Relaxed structures: Ti2TaW3

Films of Ti2TaW3 with (11-20) faces were cut to different thicknesses. Each has the bulk's composition, and bare surfaces. The in-plane lattice was held at the bulk's, and all atoms relaxed.

Ti2TaW3 (P3m1), relaxed in PBEsol (VASP):
{"group": "P3m1", "cell": {"a": 4.482, "c": 5.513}, "sites": [["Ta", "1a", 0, 0, 0.3434], ["Ti", "1c", "2/3", "1/3", 0.1598], ["Ti", "1c", "2/3", "1/3", 0.6651], ["W", "1a", 0, 0, 0.844], ["W", "1b", "1/3", "2/3", 0.4954], ["W", "1b", "1/3", "2/3", 0.9924]]}

The (11-20) surface of Ti2TaW3 (P3m1), 4.5 Å film, relaxed in r2SCAN (VASP):
12
Lattice="5.5881 0 0 0 7.8094 0 0 0 15.241" pbc="T T F"
Ti 1.898 1.307 6.531
Ti 4.684 1.328 6.497
Ta 3.677 6.482 6.498
W 2.84 3.921 6.686
W 5.586 3.933 6.669
W 0.873 6.458 6.666
W 2.84 0.016 8.555
W 5.586 0.028 8.572
W 0.873 2.553 8.575
Ta 3.677 2.577 8.743
Ti 1.898 5.212 8.71
Ti 4.684 5.232 8.743

The (11-20) surface of Ti2TaW3 (P3m1), 4.5 Å film, relaxed in PBEsol (VASP):
12
Lattice="5.5132 0 0 0 7.7631 0 0 0 15.241" pbc="T T F"
Ti 1.864 1.302 6.534
Ti 4.614 1.32 6.505
Ta 3.643 6.442 6.503
W 2.793 3.899 6.69
W 5.509 3.91 6.673
W 0.874 6.416 6.664
W 2.793 0.017 8.551
W 5.509 0.028 8.568
W 0.874 2.535 8.577
Ta 3.643 2.56 8.738
Ti 1.864 5.184 8.707
Ti 4.614 5.202 8.736

The (11-20) surface of Ti2TaW3 (P3m1), 6.7 Å film, relaxed in r2SCAN (VASP):
18
Lattice="5.5881 0 0 0 7.8094 0 0 0 17.4819" pbc="T T F"
Ti 1.889 1.293 6.513
Ti 4.732 1.331 6.458
Ta 3.631 6.495 6.505
W 0.04 3.926 6.618
W 2.844 3.914 6.577
W 0.839 6.491 6.609
W 0.882 2.595 8.741
Ta 3.678 2.596 8.741
Ti 1.888 5.209 8.741
Ti 4.678 5.197 8.741
W 0.017 7.806 8.741
W 2.817 7.789 8.741
W 0.04 3.926 10.863
W 2.844 3.914 10.905
W 0.839 6.491 10.873
Ti 1.889 1.293 10.969
Ti 4.732 1.331 11.024
Ta 3.631 6.495 10.977

The (11-20) surface of Ti2TaW3 (P3m1), 6.7 Å film, relaxed in PBEsol (VASP):
18
Lattice="5.5132 0 0 0 7.7631 0 0 0 17.4819" pbc="T T F"
Ti 1.856 1.289 6.525
Ti 4.656 1.321 6.479
Ta 3.606 6.457 6.516
W 0.029 3.903 6.629
W 2.788 3.887 6.589
W 0.85 6.455 6.619
W 0.878 2.576 8.741
Ta 3.635 2.579 8.741
Ti 1.86 5.177 8.741
Ti 4.613 5.169 8.741
W 2.777 7.746 8.741
W 0.013 7.762 8.741
W 0.029 3.903 10.853
W 2.788 3.887 10.893
W 0.85 6.455 10.863
Ti 1.856 1.289 10.957
Ti 4.656 1.321 11.003
Ta 3.606 6.457 10.966

The (11-20) surface of Ti2TaW3 (P3m1), 9.0 Å film, relaxed in r2SCAN (VASP):
24
Lattice="5.5881 0 0 0 7.8094 0 0 0 19.7229" pbc="T T F"
Ti 1.881 1.301 6.521
Ti 4.712 1.323 6.459
Ta 3.642 6.491 6.519
W 2.836 3.915 6.603
W 0.844 6.493 6.638
W 0.052 3.924 6.652
W 0.874 2.602 8.734
Ta 3.671 2.603 8.732
Ti 1.892 5.204 8.746
Ti 4.689 5.204 8.739
W 0.029 7.807 8.716
W 2.821 7.8 8.71
Ti 1.892 1.299 10.977
Ti 4.689 1.299 10.984
W 0.029 3.902 11.007
W 2.821 3.896 11.013
W 0.874 6.506 10.989
Ta 3.671 6.507 10.991
W 0.052 0.019 13.071
W 2.836 0.01 13.12
W 0.844 2.589 13.085
Ta 3.642 2.586 13.204
Ti 1.881 5.205 13.202
Ti 4.712 5.227 13.264

The (11-20) surface of Ti2TaW3 (P3m1), 9.0 Å film, relaxed in PBEsol (VASP):
24
Lattice="5.5132 0 0 0 7.7631 0 0 0 19.7229" pbc="T T F"
Ti 1.848 1.296 6.533
Ti 4.639 1.318 6.483
Ta 3.614 6.453 6.538
W 2.784 3.889 6.625
W 0.04 3.9 6.667
W 0.853 6.453 6.652
W 0.872 2.583 8.741
Ta 3.632 2.586 8.742
Ti 4.621 5.173 8.749
W 0.025 7.762 8.722
W 2.779 7.756 8.715
Ti 1.86 5.172 8.756
Ti 1.86 1.291 10.967
Ti 4.621 1.292 10.974
W 0.025 3.88 11.001
W 2.779 3.874 11.007
W 0.872 6.465 10.982
Ta 3.632 6.467 10.981
W 0.04 0.019 13.056
W 2.784 0.007 13.097
W 0.853 2.572 13.071
Ta 3.614 2.571 13.185
Ti 1.848 5.178 13.19
Ti 4.639 5.2 13.24
